Relaxed structures: NbW2MoS8

Sheets with different numbers of layers were taken from layered NbW2MoS8, stacked as in the bulk. Each sheet stands free in vacuum, and its atoms and in-plane lattice relaxed.

NbW2MoS8 (Pm), relaxed in rVV10:
{"group": "Pm", "cell": {"a": 7.171, "b": 3.262, "c": 9.698, "beta": 97.08}, "sites": [["Mo", "1a", 0.4954, 0, 0.4972], ["Nb", "1b", 0.7517, 0.5, 0.7529], ["S", "1a", 0.0107, 0, 0.752], ["S", "1a", 0.1585, 0, 0.4173], ["S", "1a", 0.4995, 0, 0.2461], ["S", "1a", 0.6634, 0, 0.9257], ["S", "1b", 0.2541, 0.5, 0.9992], ["S", "1b", 0.409, 0.5, 0.6658], ["S", "1b", 0.7488, 0.5, 0.4954], ["S", "1b", 0.9114, 0.5, 0.1708], ["W", "1a", 0.0009, 0, 0.0029], ["W", "1b", 0.2471, 0.5, 0.2495]]}

A sheet of NbW2MoS8 (Pm), 1 layer, relaxed in r2SCAN+D3(BJ):
12
Lattice="3.2222 0 0 0 11.1886 0 0 0 16.1742" pbc="T T F"
S 0 1.935 6.524
S 1.611 4.683 6.539
S 0 7.431 6.546
S 1.611 10.217 6.553
Nb 1.611 0.971 8.086
W 0 3.768 8.086
W 1.611 6.517 8.086
Mo 0 9.284 8.086
S 0 1.935 9.648
S 1.611 4.683 9.632
S 0 7.431 9.625
S 1.611 10.217 9.618

A sheet of NbW2MoS8 (Pm), 1 layer, relaxed in rVV10:
12
Lattice="3.2625 0 0 0 11.324 0 0 0 16.1742" pbc="T T F"
S 0 1.954 6.502
S 1.631 4.738 6.515
S 0 7.524 6.523
S 1.631 10.344 6.53
Nb 1.631 0.98 8.086
W 0 3.811 8.086
W 1.631 6.597 8.086
Mo 0 9.401 8.086
S 0 7.524 9.648
S 1.631 10.344 9.642
S 0 1.954 9.67
S 1.631 4.738 9.656

A sheet of NbW2MoS8 (Pm), 2 layers, relaxed in r2SCAN+D3(BJ):
24
Lattice="3.2194 0 0 0 11.1798 0 0 0 22.2666" pbc="T T F"
S 0 1.934 6.532
S 1.61 4.68 6.556
S 0 7.427 6.565
S 1.61 10.209 6.568
Nb 1.61 0.971 8.102
W 0 3.763 8.104
W 1.61 6.512 8.108
Mo 0 9.279 8.109
S 1.61 4.675 9.646
S 0 7.428 9.641
S 1.61 10.217 9.631
S 0 1.93 9.659
S 1.61 2.769 12.633
S 0 5.659 12.609
S 1.61 8.407 12.616
S 0 11.162 12.617
Mo 0 1.832 14.156
Nb 1.61 4.7 14.168
W 0 7.495 14.159
W 1.61 10.246 14.153
S 1.61 2.758 15.698
S 0 5.668 15.733
S 1.61 8.414 15.705
S 0 11.158 15.695

A sheet of NbW2MoS8 (Pm), 2 layers, relaxed in rVV10:
24
Lattice="3.2624 0 0 0 11.3242 0 0 0 22.2666" pbc="T T F"
S 0 1.957 6.487
S 1.631 4.74 6.51
S 0 7.526 6.521
S 1.631 10.344 6.522
Nb 1.631 0.982 8.078
W 0 3.811 8.082
W 1.631 6.598 8.086
Mo 0 9.404 8.087
S 1.631 4.736 9.649
S 0 7.528 9.643
S 1.631 10.353 9.633
S 0 1.952 9.66
S 1.631 2.806 12.631
S 0 5.726 12.608
S 1.631 8.513 12.614
S 0 11.307 12.615
Mo 0 1.859 14.178
Nb 1.631 4.757 14.192
W 0 7.589 14.181
W 1.631 10.377 14.174
S 1.631 2.795 15.744
S 0 11.303 15.74
S 0 5.737 15.778
S 1.631 8.52 15.751
